Crystal record: CsRbAuCl (F-43m)

CsRbAuCl was modelled from CsRbAuI (F-43m) by replacing I by Cl.

How was it computed?
We optimised the atoms and lattice with plane-wave HSE06 in VASP, keeping the symmetry. For comparison we relaxed it with r2SCAN (VASP), the machine-learned potential PET-MAD-S 1.6+D3(BJ) and OFR2 (VASP).

Computing times, on virtual CPUs of a shared Intel Xeon server
Method | k-points | One run
HSE06 (VASP) | 4×4×4 | 6.7 min on 2 CPUs
r2SCAN (VASP) | 6×6×6 | 77 s on 1 CPU
OFR2 (VASP) | 6×6×6 | 40 s on 1 CPU
r2SCAN0 (VASP) | 3×3×3 | 2 min on 1 CPU
PET-MAD-S 1.6+D3(BJ) | n/a | under 1 s on 1 CPU
One run is the wall time to compute the 4-atom cell from scratch, at fixed geometry with those k-points, plus any analysis of its bands, orbitals and charges, which differs between methods. Semilocal runs correct the energies, forces and stresses of HSE06 (VASP) for a coarse k-mesh, and a single run's time leaves them out.

OFR2 is an orbital-free form of r2SCAN, made for metals, which takes the density's Laplacian in place of the kinetic energy density. OFR2 typically makes a semiconductor's gap 1.0 eV too narrow.

Where are the atoms?
The crystal is cubic (F-43m). Its primitive cell in extended XYZ format, in Å:
4
Lattice="0 4.2134 4.2134 4.2134 0 4.2134 4.2134 4.2134 0" pbc="T T T"
Rb 4.213 4.213 4.213
Cl 2.107 2.107 2.107
Cs 0 0 0
Au 6.32 6.32 6.32

What does the calculation predict?
Property | Method and value
Band gap (eV) | HSE06 gives 3.87, r2SCAN gives 3.65, OFR2 gives 3.39
Formation energy (eV/atom) | HSE06 gives −1.086, r2SCAN gives −1.236, PET-MAD-S 1.6+D3(BJ) gives −1.253, OFR2 gives −1.120
Volume per atom (Å³) | HSE06 gives 37.40, r2SCAN gives 35.51, PET-MAD-S 1.6+D3(BJ) gives 34.39, OFR2 gives 33.72
Bulk modulus (GPa) | PET-MAD-S 1.6+D3(BJ) gives 14
Harmonic-mean electron mass (m_e) | r2SCAN gives 0.488, OFR2 gives 0.472
Harmonic-mean hole mass (m_e) | r2SCAN gives 1.80, OFR2 gives 1.67
Shear modulus (GPa) | PET-MAD-S 1.6+D3(BJ) gives 9
Debye temperature from elasticity (K) | PET-MAD-S 1.6+D3(BJ) gives 131

In HSE06 the gap is indirect; the valence edge is mainly Au s.

What is known of its stability?
At 0 K, PBEsol in the program VASP finds no imaginary vibration at the zone centre.